Computed properties of AgLaTiO4 (I4mm)

AgLaTiO4 was modelled from KLaTiO4 (I4mm; itself made from Sr2TiO4 by substitution) by replacing K by Ag.

VASP relaxed the cell in PBEsol, with PBE PAW potentials (O, Ti_sv, Ag, La), a 520 eV cutoff, Gaussian smearing of 0.02 eV. That geometry also served for G0W0@PBEsol (VASP) and r2SCAN+rVV10 (VASP). A copy was also relaxed with the machine-learned potential SevenNet-l3i5.

Computing times, on virtual CPUs of a shared server
Method | k-points | One run
PBEsol (VASP) | 6×6×6 | 78 s on 1 CPU
r2SCAN+rVV10 (VASP) | 6×6×6 | 4.3 min on 1 CPU
HSEsol (VASP) | 4×4×4 | 8.6 min on 6 CPUs
G0W0@PBEsol (VASP) | 3×3×3 | 8.3 min on 8 CPUs
SevenNet-l3i5 | n/a | under 1 s on 1 CPU
One run is the wall time to compute the 7-atom cell from scratch, at fixed geometry with those k-points, plus any analysis of its bands, orbitals and charges, which differs between methods.

A machine-learned potential finds that this structure, once disturbed, distorts and gains at least 7 meV per atom. The G0W0@PBEsol k-mesh misses a band edge, which was reached by a step of 0.09 eV along the PBEsol bands. In PBEsol, the conduction edge lies off the points of symmetry and was only roughly located, which at times puts the electron mass 10% or more off.

Property | Method and value
Band gap (eV) | PBEsol gives 1.57, G0W0@PBEsol gives 3.15, r2SCAN+rVV10 gives 1.94
Formation energy (eV/atom) | PBEsol gives −2.634, SevenNet-l3i5 gives −2.541
Volume per atom (Å³) | PBEsol gives 12.79, SevenNet-l3i5 gives 13.39
Bulk modulus (GPa) | SevenNet-l3i5 gives 132
Harmonic-mean electron mass (m_e) | PBEsol gives 0.824

In PBEsol the gap is indirect; the valence edge is mainly O p and Ag d; the conduction edge is mainly Ti d.

At 0 K, SevenNet-l3i5 finds it unstable, with imaginary vibration in a supercell of 56 atoms (down to 100i cm⁻¹).

The crystal is tetragonal (I4mm). Its primitive cell in extended XYZ format, in Å:
7
Lattice="-3.7362 0 0 0 3.7362 0 1.8681 -1.8681 -6.4139" pbc="T T T"
O 0 0 -2.077
O -1.868 1.868 -4.253
O -1.868 0 -6.236
O 0 1.868 -6.236
Ag -1.868 1.868 -2.037
Ti 0 0 -0.286
La 0 0 -4.531

Ti has 6 O at 1.79 to 2.45 Å.